CdZn7Te8 (R3m)

The starting structure is that of ZnTe (F-43m), with 1/8 of the Zn replaced by Cd in one ordered arrangement.

How was it computed?
The geometry is from PBE (VASP, 450 eV cutoff) under symmetry constraints. Single-point runs followed with r2SCAN (VASP). Values from the machine-learned potential PET-OMAD-S follow a separate relaxation.

Computing times, on virtual CPUs of a shared server
Method | k-points | One run
PBE (VASP) | 6×6×6 | 2.5 min on 6 CPUs
r2SCAN (VASP) | 6×6×6 | 41 min on 12 CPUs
PET-OMAD-S | n/a | under 1 s on 1 CPU
One run is the wall time to compute the 16-atom cell from scratch, at fixed geometry with those k-points, plus any analysis of its bands, orbitals and charges, which differs between methods.

Spin-orbit coupling is left out of the properties listed below, though the crystal holds Te.

Where are the atoms?
The crystal is trigonal, R3m (No. 160, hexagonal axes), with a = 4.406 Å, c = 86.560 Å. Its sites are Zn 3a (0, 0, 0.3131), 3a (0, 0, 0.9388), 3a (0, 0, 0.5644), 3a (0, 0, 0.8105), 3a (0, 0, 0.4362), 3a (0, 0, 0.0618), 3a (0, 0, 0.6875); Cd 3a (0, 0, 0.1881); Te 3a (0, 0, 0.9697), 3a (0, 0, 0.5953), 3a (0, 0, 0.2210), 3a (0, 0, 0.8413), 3a (0, 0, 0.4671), 3a (0, 0, 0.0927), 3a (0, 0, 0.7184), 3a (0, 0, 0.3440).

What is known of its stability?
At 0 K, PET-OMAD-S finds no imaginary vibration in a supercell of 64 atoms.

What does the calculation predict?
Property | PBE | PET-OMAD-S | r2SCAN
Band gap (eV) | 0.80 | n/a | 1.34
Formation energy (eV/atom) | −0.454 | −0.393 | n/a
Volume per atom (Å³) | 30.32 | 28.74 | n/a
Bulk modulus (GPa) | n/a | 47 | n/a

In PBE the gap is direct; the valence edge is mainly Te p; the conduction edge is mainly Zn s and Te s.